Relaxed structures: Cu5Ge

In Cu5Ge, every Ge atom was replaced by Si or Pb. Each began in the structure of Cu5Ge, and the atoms and the lattice relaxed within its symmetry.

Cu5Ge (C2/m), relaxed in PBEsol (Quantum ESPRESSO):
{"group": "C2/m", "cell": {"a": 8.075, "b": 3.66, "c": 5.099, "beta": 109.31}, "sites": [["Cu", "2a", 0, 0, 0], ["Cu", "4i", 0.1642, 0.5, 0.8361], ["Cu", "4i", 0.1701, 0.5, 0.3292], ["Ge", "2c", 0, 0, 0.5]]}

Cu5Ge (C2/m), relaxed in vdW-DF2 (VASP):
{"group": "C2/m", "cell": {"a": 8.521, "b": 3.879, "c": 5.408, "beta": 109.08}, "sites": [["Cu", "2a", 0, 0, 0], ["Cu", "4i", 0.1672, 0.5, 0.8411], ["Cu", "4i", 0.1689, 0.5, 0.3257], ["Ge", "2c", 0, 0, 0.5]]}

Cu5Si (C2/m), relaxed in PBEsol (Quantum ESPRESSO):
{"group": "C2/m", "cell": {"a": 7.987, "b": 3.626, "c": 5.027, "beta": 109.76}, "sites": [["Cu", "2a", 0, 0, 0], ["Cu", "4i", 0.1591, 0.5, 0.828], ["Cu", "4i", 0.1725, 0.5, 0.3323], ["Si", "2c", 0, 0, 0.5]]}

Cu5Si (C2/m), relaxed in vdW-DF2 (VASP):
{"group": "C2/m", "cell": {"a": 8.418, "b": 3.88, "c": 5.255, "beta": 111.91}, "sites": [["Cu", "2a", 0, 0, 0], ["Cu", "4i", 0.1519, 0.5, 0.8199], ["Cu", "4i", 0.1798, 0.5, 0.3281], ["Si", "2c", 0, 0, 0.5]]}

Cu5Pb (C2/m), relaxed in PBEsol (Quantum ESPRESSO):
{"group": "C2/m", "cell": {"a": 8.373, "b": 3.555, "c": 5.795, "beta": 107.52}, "sites": [["Cu", "2a", 0, 0, 0], ["Cu", "4i", 0.1652, 0.5, 0.2893], ["Cu", "4i", 0.1722, 0.5, 0.8623], ["Pb", "2c", 0, 0, 0.5]]}

Cu5Si (C2/m), held on the lattice of Cu5Ge, relaxed in r2SCAN (VASP):
{"group": "C2/m", "cell": {"a": 8.098, "b": 3.691, "c": 5.125, "beta": 109.26}, "sites": [["Cu", "2a", 0, 0, 0], ["Cu", "4i", 0.1569, 0.5, 0.8268], ["Cu", "4i", 0.1739, 0.5, 0.3325], ["Si", "2c", 0, 0, 0.5]]}

Cu5Si (C2/m), held on the lattice of Cu5Ge, relaxed in PBEsol (Quantum ESPRESSO):
{"group": "C2/m", "cell": {"a": 8.075, "b": 3.659, "c": 5.099, "beta": 109.31}, "sites": [["Cu", "2a", 0, 0, 0], ["Cu", "4i", 0.1583, 0.5, 0.8277], ["Cu", "4i", 0.173, 0.5, 0.3322], ["Si", "2c", 0, 0, 0.5]]}

Cu5Si (C2/m), held on the lattice of Cu5Ge, relaxed in vdW-DF2 (VASP):
{"group": "C2/m", "cell": {"a": 8.523, "b": 3.879, "c": 5.409, "beta": 109.08}, "sites": [["Cu", "2a", 0, 0, 0], ["Cu", "4i", 0.1513, 0.5, 0.8233], ["Cu", "4i", 0.18, 0.5, 0.329], ["Si", "2c", 0, 0, 0.5]]}
